Relaxed structures: Ti3V3C5N

One point defect at a time was put into Ti3V3C5N: C vacancy (site 1 of 3); V vacancy (next to 6 C). The perfect cell has 48 atoms. Its lattice was held, and the atoms relaxed.

Ti3V3C5N (P4/mmm), spin-polarized, relaxed in r2SCAN:
{"group": "P4/mmm", "cell": {"a": 2.992, "c": 12.642}, "sites": [["C", "1a", 0, 0, 0], ["C", "2g", 0, 0, 0.3337], ["C", "2h", 0.5, 0.5, 0.1673], ["N", "1d", 0.5, 0.5, 0.5], ["Ti", "1c", 0.5, 0.5, 0], ["Ti", "2h", 0.5, 0.5, 0.3345], ["V", "1b", 0, 0, 0.5], ["V", "2g", 0, 0, "1/6"]]}

A neutral C vacancy (site 1 of 3) in Ti3V3C5N (P4/mmm), 48-atom cell, spin-polarized, relaxed in r2SCAN (doubtful):
{"group": "I4/mmm", "cell": {"a": 5.985, "c": 25.284}, "sites": [["C", "2b", 0, 0, 0.5], ["C", "4c", 0, 0.5, 0], ["C", "4e", 0, 0, 0.1672], ["C", "4e", 0, 0, 0.3329], ["C", "8g", 0, 0.5, 0.1682], ["C", "16m", 0.2477, 0.2477, 0.0835], ["N", "8f", 0.25, 0.25, 0.25], ["Ti", "8h", 0.2436, 0.2436, 0.5], ["Ti", "16m", 0.2486, 0.2486, 0.3321], ["V", "4d", 0, 0.5, 0.25], ["V", "4e", 0, 0, 0.0894], ["V", "4e", 0, 0, 0.2495], ["V", "4e", 0, 0, 0.4152], ["V", "8g", 0, 0.5, 0.0818]]}

A neutral C vacancy (site 1 of 3) in Ti3V3C5N (P4/mmm), 48-atom cell, spin-polarized, relaxed in PBEsol:
{"group": "I4/mmm", "cell": {"a": 5.939, "c": 25.076}, "sites": [["C", "2b", 0, 0, 0.5], ["C", "4c", 0, 0.5, 0], ["C", "4e", 0, 0, 0.1672], ["C", "4e", 0, 0, 0.3329], ["C", "8g", 0, 0.5, 0.1677], ["C", "16m", 0.248, 0.248, 0.0835], ["N", "8f", 0.25, 0.25, 0.25], ["Ti", "8h", 0.2443, 0.2443, 0.5], ["Ti", "16m", 0.2487, 0.2487, 0.3323], ["V", "4d", 0, 0.5, 0.25], ["V", "4e", 0, 0, 0.0892], ["V", "4e", 0, 0, 0.249], ["V", "4e", 0, 0, 0.4154], ["V", "8g", 0, 0.5, 0.0824]]}

A neutral V vacancy (next to 6 C) in Ti3V3C5N (P4/mmm), 48-atom cell, spin-polarized, relaxed in r2SCAN (doubtful):
{"group": "I4mm", "cell": {"a": 5.985, "c": 25.284}, "sites": [["C", "2a", 0, 0, 0.1667], ["C", "2a", 0, 0, 0.3279], ["C", "2a", 0, 0, 0.5048], ["C", "2a", 0, 0, 0.667], ["C", "2a", 0, 0, 0.8337], ["C", "2a", 0, 0, 0.9998], ["C", "4b", 0, 0.5, 0.1673], ["C", "4b", 0, 0.5, 0.3332], ["C", "4b", 0, 0.5, 0.4996], ["C", "8c", 0.2433, 0.2433, 0.9163], ["C", "8c", 0.2491, 0.2491, 0.0835], ["N", "8c", 0.2469, 0.2469, 0.75], ["Ti", "8c", 0.2475, 0.2475, 0.499], ["Ti", "8c", 0.2479, 0.2479, 0.3337], ["Ti", "8c", 0.2497, 0.2497, 0.6675], ["V", "2a", 0, 0, 0.0822], ["V", "2a", 0, 0, 0.2494], ["V", "2a", 0, 0, 0.5838], ["V", "2a", 0, 0, 0.7509], ["V", "2a", 0, 0, 0.9167], ["V", "4b", 0, 0.5, 0.0825], ["V", "4b", 0, 0.5, 0.2506], ["V", "4b", 0, 0.5, 0.4169]]}

A neutral V vacancy (next to 6 C) in Ti3V3C5N (P4/mmm), 48-atom cell, spin-polarized, relaxed in PBEsol:
{"group": "I4mm", "cell": {"a": 5.939, "c": 25.076}, "sites": [["C", "2a", 0, 0, 0.1666], ["C", "2a", 0, 0, 0.3284], ["C", "2a", 0, 0, 0.5039], ["C", "2a", 0, 0, 0.6677], ["C", "2a", 0, 0, 0.8331], ["C", "2a", 0, 0, 0.9995], ["C", "4b", 0, 0.5, 0.1673], ["C", "4b", 0, 0.5, 0.333], ["C", "4b", 0, 0.5, 0.4998], ["C", "8c", 0.2446, 0.2446, 0.9161], ["C", "8c", 0.2495, 0.2495, 0.0836], ["N", "8c", 0.2495, 0.2495, 0.7501], ["Ti", "8c", 0.2476, 0.2476, 0.4992], ["Ti", "8c", 0.2481, 0.2481, 0.3333], ["Ti", "8c", 0.2499, 0.2499, 0.6676], ["V", "2a", 0, 0, 0.0827], ["V", "2a", 0, 0, 0.2489], ["V", "2a", 0, 0, 0.5842], ["V", "2a", 0, 0, 0.7514], ["V", "2a", 0, 0, 0.9172], ["V", "4b", 0, 0.5, 0.083], ["V", "4b", 0, 0.5, 0.2504], ["V", "4b", 0, 0.5, 0.4165]]}
